Relaxed structures: TiNiSi2

One point defect at a time was put into TiNiSi2: Ti vacancy; Ni vacancy. The perfect cell has 32 atoms. Its lattice was held, and the atoms relaxed.

A neutral Ti vacancy in TiNiSi2 (P4/mmm), 32-atom cell, relaxed in PBEsol (VASP):
{"group": "I4/mmm", "cell": {"a": 7.546, "c": 13.978}, "sites": [["Ni", "8f", 0.25, 0.25, 0.25], ["Ni", "8h", 0.2403, 0.2403, 0], ["Si", "16n", 0, 0.2402, 0.1179], ["Si", "16n", 0, 0.2514, 0.3744], ["Ti", "2b", 0, 0, 0.5], ["Ti", "4c", 0, 0.5, 0], ["Ti", "4d", 0, 0.5, 0.25], ["Ti", "4e", 0, 0, 0.2491]]}

A neutral Ni vacancy in TiNiSi2 (P4/mmm), 32-atom cell, relaxed in PBEsol (VASP):
{"group": "I4/mmm", "cell": {"a": 7.546, "c": 13.978}, "sites": [["Ni", "2b", 0, 0, 0.5], ["Ni", "4c", 0, 0.5, 0], ["Ni", "4d", 0, 0.5, 0.25], ["Ni", "4e", 0, 0, 0.2699], ["Si", "16n", 0, 0.2496, 0.3816], ["Si", "16n", 0, 0.2576, 0.1296], ["Ti", "8f", 0.25, 0.25, 0.25], ["Ti", "8h", 0.2326, 0.2326, 0]]}
